Relaxed structures: SiGe

Biaxial strain was applied to SiGe in the (001) plane. Positive strain is tensile. Indices refer to the conventional cell of the ordered crystal (Imm2). On the tetragonal axes of the simpler crystal in which Si and Ge aren't told apart, (001) is of the type {100}. The atoms and the rest of the lattice relaxed, so that the only stress is the imposed one.

SiGe (Imm2), relaxed in PBE (VASP):
{"group": "Imm2", "cell": {"a": 3.968, "b": 6.865, "c": 6.873}, "sites": [["Ge", "4d", 0, 0.316, 0.1785], ["Si", "4d", 0, 0.3265, 0.8215]]}

SiGe (Imm2), -0.5% biaxial strain in the (001) plane, relaxed in PBEsol (Quantum ESPRESSO):
{"group": "Imm2", "cell": {"a": 3.897, "b": 6.739, "c": 6.806}, "sites": [["Ge", "4d", 0, 0.1839, 0.1778], ["Si", "4d", 0, 0.1752, 0.8222]]}

SiGe (Imm2), -0.5% biaxial strain in the (001) plane, relaxed in PBE (VASP):
{"group": "Imm2", "cell": {"a": 3.948, "b": 6.83, "c": 6.897}, "sites": [["Ge", "4d", 0, 0.1844, 0.1778], ["Si", "4d", 0, 0.174, 0.8222]]}

SiGe (Imm2), -0.5% biaxial strain in the (001) plane, relaxed in LDA (CP2K):
{"group": "Imm2", "cell": {"a": 3.856, "b": 6.667, "c": 6.734}, "sites": [["Ge", "4d", 0, 0.1836, 0.178], ["Si", "4d", 0, 0.1757, 0.822]]}

SiGe (Imm2), -1% biaxial strain in the (001) plane, relaxed in PBEsol (Quantum ESPRESSO):
{"group": "Imm2", "cell": {"a": 3.877, "b": 6.706, "c": 6.831}, "sites": [["Ge", "4d", 0, 0.3157, 0.1771], ["Si", "4d", 0, 0.3243, 0.8229]]}

SiGe (Imm2), -1% biaxial strain in the (001) plane, relaxed in PBE (VASP):
{"group": "Imm2", "cell": {"a": 3.929, "b": 6.796, "c": 6.921}, "sites": [["Ge", "4d", 0, 0.1848, 0.1771], ["Si", "4d", 0, 0.1745, 0.8229]]}

SiGe (Imm2), -1% biaxial strain in the (001) plane, relaxed in LDA (CP2K):
{"group": "Imm2", "cell": {"a": 3.837, "b": 6.634, "c": 6.759}, "sites": [["Ge", "4d", 0, 0.184, 0.1773], ["Si", "4d", 0, 0.1762, 0.8227]]}

SiGe (Imm2), -1.5% biaxial strain in the (001) plane, relaxed in PBEsol (Quantum ESPRESSO):
{"group": "Imm2", "cell": {"a": 3.858, "b": 6.672, "c": 6.857}, "sites": [["Ge", "4d", 0, 0.1848, 0.1764], ["Si", "4d", 0, 0.1762, 0.8236]]}

SiGe (Imm2), -1.5% biaxial strain in the (001) plane, relaxed in PBE (VASP):
{"group": "Imm2", "cell": {"a": 3.909, "b": 6.761, "c": 6.945}, "sites": [["Ge", "4d", 0, 0.1852, 0.1764], ["Si", "4d", 0, 0.1749, 0.8236]]}

SiGe (Imm2), -1.5% biaxial strain in the (001) plane, relaxed in r2SCAN (VASP):
{"group": "Imm2", "cell": {"a": 3.866, "b": 6.684, "c": 6.867}, "sites": [["Ge", "4d", 0, 0.3153, 0.1766], ["Si", "4d", 0, 0.324, 0.8234]]}

SiGe (Imm2), -1.5% biaxial strain in the (001) plane, relaxed in LDA (CP2K):
{"group": "Imm2", "cell": {"a": 3.818, "b": 6.6, "c": 6.784}, "sites": [["Ge", "4d", 0, 0.3156, 0.1766], ["Si", "4d", 0, 0.3233, 0.8234]]}

SiGe (Imm2), -1.5% biaxial strain in the (001) plane, other dimensions held, relaxed in PBEsol (Quantum ESPRESSO):
{"group": "Imm2", "cell": {"a": 3.858, "b": 6.672, "c": 6.781}, "sites": [["Ge", "4d", 0, 0.1843, 0.1773], ["Si", "4d", 0, 0.1758, 0.8227]]}

SiGe (Imm2), -1.5% biaxial strain in the (001) plane, other dimensions held, relaxed in PBE (VASP):
{"group": "Imm2", "cell": {"a": 3.909, "b": 6.761, "c": 6.874}, "sites": [["Ge", "4d", 0, 0.3152, 0.1773], ["Si", "4d", 0, 0.3255, 0.8227]]}

SiGe (Imm2), -1.5% biaxial strain in the (001) plane, other dimensions held, relaxed in LDA (CP2K):
{"group": "Imm2", "cell": {"a": 3.818, "b": 6.6, "c": 6.71}, "sites": [["Ge", "4d", 0, 0.1839, 0.1775], ["Si", "4d", 0, 0.1762, 0.8225]]}
